Relaxed structures: SiGe

In SiGe, every Ge atom was replaced by C or Sn. Each began in the structure of SiGe, and the atoms and the lattice relaxed within its symmetry.

SiGe (P63mc), relaxed in TPSS (VASP):
{"group": "P6_3mc", "cell": {"a": 3.938, "c": 6.501}, "sites": [["Ge", "2b", "1/3", "2/3", 0.0004], ["Si", "2b", "1/3", "2/3", 0.3746]]}

SiC (P63mc), relaxed in TPSS (VASP):
{"group": "P6_3mc", "cell": {"a": 3.081, "c": 5.058}, "sites": [["C", "2b", "1/3", "2/3", 0.9996], ["Si", "2b", "1/3", "2/3", 0.3754]]}

SiSn (P63mc), relaxed in TPSS (VASP):
{"group": "P6_3mc", "cell": {"a": 4.269, "c": 7.031}, "sites": [["Si", "2b", "1/3", "2/3", 0.3747], ["Sn", "2b", "1/3", "2/3", 0.0003]]}
